Crystal record: NaLiZn2I6 (Cm)

NaLiZn2I6 was derived from NaHgI3 (C2/m) by replacing 50% of the Na by Li in an ordered pattern, then replacing Hg by Zn.

Method
We optimised the atoms and lattice with plane-wave r2SCAN in our DFT code, keeping the symmetry. We then ran the hybrid HSE06 (our DFT code) on the result. For comparison we relaxed it with PBEsol (our DFT code).

Computing times, on virtual CPUs of a shared Intel Xeon server
Method | k-points | One run
r2SCAN (our DFT code) | 5×3×5 | 4.2 min on 1 CPU
PBEsol (our DFT code) | 5×3×5 | 3.1 min on 1 CPU
r2SCAN+D3(BJ) (our DFT code) | 5×3×5 | 2.3 min on 2 CPUs
r2SCAN0 (VASP) | 3×2×3 | not given
HSE06 (our DFT code) | 3×2×3 | 99 s on 2 CPUs
One run is the wall time to compute the 10-atom cell from scratch, at fixed geometry with those k-points, plus any analysis of its bands, orbitals and charges, which differs between methods.

Spin-orbit coupling is left out of the properties listed below, though the crystal holds I. The formation energy's elemental references include the I2 molecule.

Structure
data_NaLiZn2I6
_symmetry_space_group_name_H-M 'Cm'
_symmetry_Int_Tables_number 8
_cell_length_a 19.445
_cell_length_b 4.336
_cell_length_c 8.58
_cell_angle_alpha 90
_cell_angle_beta 101.35
_cell_angle_gamma 90
loop_
_atom_site_label
_atom_site_fract_x
_atom_site_fract_y
_atom_site_fract_z
Li1 0.1588 0 0.3101
Na1 0.8427 0 0.678
I1 0.0134 0 0.7594
I2 0.9909 0 0.2524
I3 0.3304 0 0.9246
I4 0.6658 0 0.0903
I5 0.3259 0 0.4101
I6 0.6677 0 0.5721
Zn1 0.4083 0 0.2027
Zn2 0.5961 0 0.8004

Properties
Property | Method and value
Band gap (eV) | r2SCAN gives 3.03, HSE06 gives 3.58, PBEsol gives 2.46
Formation energy (eV/atom) | r2SCAN gives −1.105, PBEsol gives −0.986
Volume per atom (Å³) | r2SCAN gives 35.47, PBEsol gives 33.96
Bulk modulus (GPa) | PBEsol gives 16

In r2SCAN the gap is direct; the valence edge is mainly I p. r2SCAN0 typically makes a semiconductor's gap 0.7 eV too wide. The hybrid r2SCAN0 in the program VASP disagrees on the band gap, giving 4.55 eV.

Stability
At 0 K, r2SCAN finds a vibration that is very soft or unstable.